Relaxed structures: Pb4HgS4Te

In Pb4HgS4Te, every Hg atom was replaced by Be, Zn or Cd. Each began in the structure of Pb4HgS4Te, and the atoms and the lattice relaxed within its symmetry.

Pb4HgS4Te (I4/m), unstable to distortion according to a learned potential, relaxed in PBEsol (VASP):
{"group": "I4/m", "cell": {"a": 9.457, "c": 5.855}, "sites": [["Hg", "2b", 0, 0, 0.5], ["Pb", "8h", 0.1106, 0.6847, 0], ["S", "8h", 0.1051, 0.7037, 0.5], ["Te", "2a", 0, 0, 0]]}

Pb4BeS4Te (I4/m), unstable to distortion according to a learned potential, relaxed in PBEsol (VASP):
{"group": "I4/m", "cell": {"a": 9.176, "c": 5.754}, "sites": [["Be", "2b", 0, 0, 0.5], ["Pb", "8h", 0.1078, 0.6825, 0], ["S", "8h", 0.102, 0.7673, 0.5], ["Te", "2a", 0, 0, 0]]}

Pb4ZnS4Te (I4/m), unstable to distortion according to a learned potential, relaxed in PBEsol (VASP):
{"group": "I4/m", "cell": {"a": 9.293, "c": 5.842}, "sites": [["Pb", "8h", 0.1101, 0.6855, 0], ["S", "8h", 0.103, 0.7431, 0.5], ["Te", "2a", 0, 0, 0], ["Zn", "2b", 0, 0, 0.5]]}

Pb4CdS4Te (I4/m), relaxed in PBEsol (VASP):
{"group": "I4/m", "cell": {"a": 9.4, "c": 5.902}, "sites": [["Cd", "2b", 0, 0, 0.5], ["Pb", "8h", 0.1114, 0.6861, 0], ["S", "8h", 0.1042, 0.7203, 0.5], ["Te", "2a", 0, 0, 0]]}
